Relaxed structures: NbP2O7

In NbP2O7, one Nb atom in 4 was replaced by V or Bi. All runs used one cell of 40 atoms, in which the atoms and the lattice relaxed.

NbP2O7 (Pa-3), relaxed in PBEsol (VASP):
{"group": "Pa-3", "cell": {"a": 8.354}, "sites": [["Nb", "4a", 0, 0, 0], ["O", "4b", 0, 0, 0.5], ["O", "24d", 0.0587, 0.7189, 0.42], ["P", "8c", 0.1093, 0.6093, 0.8907]]}

V substituting for Nb in NbP2O7 (Pa-3), 1 in 4, spin-polarized, relaxed in PBEsol (VASP):
{"group": "R-3", "cell": {"a": 11.757, "c": 14.329}, "sites": [["Nb", "9e", 0, 0.5, 0], ["O", "3b", 0, 0, 0.5], ["O", "9d", 0, 0.5, 0.5], ["O", "18f", 0.0062, 0.3571, 0.9317], ["O", "18f", 0.0072, 0.8645, 0.0801], ["O", "18f", 0.0373, 0.6015, 0.8835], ["O", "18f", 0.0578, 0.1412, 0.3588], ["P", "6c", 0, 0, 0.3899], ["P", "18f", 0.0204, 0.2578, 0.8704], ["V", "3a", 0, 0, 0]]}

Bi substituting for Nb in NbP2O7 (Pa-3), 1 in 4, relaxed in PBEsol (VASP):
{"group": "R3", "cell": {"a": 11.801, "c": 14.641}, "sites": [["Bi", "3a", 0, 0, 0.0015], ["Nb", "9b", 0.0001, 0.4988, 0.9946], ["O", "3a", 0, 0, 0.4951], ["O", "9b", 0.0195, 0.3129, 0.2493], ["O", "9b", 0.0267, 0.6106, 0.8875], ["O", "9b", 0.038, 0.6903, 0.4062], ["O", "9b", 0.0492, 0.538, 0.5158], ["O", "9b", 0.0653, 0.1415, 0.3561], ["O", "9b", 0.0826, 0.3679, 0.4352], ["O", "9b", 0.1414, 0.0722, 0.6344], ["O", "9b", 0.1683, 0.133, 0.0988], ["O", "9b", 0.1882, 0.0593, 0.9143], ["P", "3a", 0, 0, 0.3867], ["P", "3a", 0, 0, 0.6035], ["P", "9b", 0.01, 0.2562, 0.8632], ["P", "9b", 0.0856, 0.7045, 0.8065]]}
